TbCoO3 (Pnma)

The starting structure is Materials Project mp-19802.

Method
VASP relaxed the atoms and the lattice in PBE+U, with PBE PAW potentials (O, Co, Tb_3), a 520 eV cutoff, Gaussian smearing of 0.05 eV, U = 3.32 eV on Co d and 4×3×5 k-points along the computed cell's own vectors. r2SCAN was run once at that geometry, with no U, from the same starting spins. The spins are collinear and spin–orbit coupling is left out, so no moment has an orbital part. An atom's moment is the part within a sphere round it, so the atoms' moments needn't add up to the cell's.

Computing times, on virtual CPUs of a shared Intel Xeon server
Method | k-points | Work | Runs | Total CPU time
PBE+U (VASP) | 4×3×5 | 1 cell of 20 atoms, relaxed | 20 | 15 h
r2SCAN (VASP) | 4×3×5 | 1 cell of 20 atoms, fixed geometry | 1 | 23 min
A total includes any relaxation, mostly from another method's geometry, and further runs for band edges, spin states, other properties or references, whose cells and meshes can differ.

The 4f electrons of Tb are frozen in the core, as in Tb³⁺, so no computed moment includes theirs. By Hund's rules the free ion has 9 μB, from spin and orbit together, and a crystal's field can lower that. The PBE+U formation energy is against the pure elements, each relaxed by the same method but with no U on Co. It includes the fitted corrections of Wang et al. (2021) that the Materials Project uses: −0.687 eV for each O and −1.638 eV for each Co. In a test on known compounds, such values lay typically 0.05 eV per atom from measured enthalpies, and over 0.18 in one case of ten. It doesn't show whether the crystal is stable against other compounds.

Structure
The crystal is orthorhombic, Pnma (No. 62), with a = 5.468 Å, b = 7.437 Å, c = 5.189 Å. These and the sites are of the conventional cell, and the computed one has 20 atoms.

Element | Site | Position | Spin moment in PBE+U, without the 4f electrons of Tb (μB) | Spin moment in r2SCAN, without the 4f electrons of Tb (μB)
O | 4c | 0.4745, 1/4, 0.0962 | 0.00 | 0.00
O | 8d | 0.2005, 0.5487, 0.1956 | 0.00 | 0.00
Co | 4b | 0, 0, 1/2 | 0.00 | 0.01
Tb | 4c | 0.0693, 1/4, 0.9817 | 0.00 | 0.00

Results
Property | Method and value
Net spin moment of the 20-atom cell, without the 4f electrons of Tb | PBE+U gives 0.00 μB, r2SCAN gives 0.00 μB
Formation energy | PBE+U gives −2.645 eV/atom
Volume | PBE+U gives 10.55 Å³ per atom

In PBE+U the state given has no atom with a moment of 0.1 μB or more, and a gap at the computed k-points. Its spins started with sizes of 0.6 μB on Co. The crystal was first relaxed from a start with parallel spins, and two other patterns of signs were then tried at that geometry. Both ended with much the same moments as the first. An order that wasn't tried may lie lower. The same was done from high starting moments on Co, which ended 2 meV per atom higher, with up to 2.0 μB on Co. The relaxation kept the symmetry of the atoms and their starting spins. Any distortions of under 0.02 Å were then averaged out.

Experiment
The measured lattice constant c is 5.2021 Å (Alonso et al., 2006; one of 2 reports), while PBE+U gives 5.189 Å. The measured lattice constant a is 5.3898 Å at 6 K (Knížek et al., 2013; one of 2 reports), while PBE+U gives 5.468 Å. The measured lattice constant b is 7.4052 Å at 6 K (Knížek et al., 2013; one of 2 reports), while PBE+U gives 7.437 Å. The measured ordered moment of Tb is 7.86 μB at 2 K (Muñoz et al., 2012; one of 2 reports; it includes the orbital moment). The measured magnetic order is antiferromagnetic at 0 K (Knížek et al., 2013).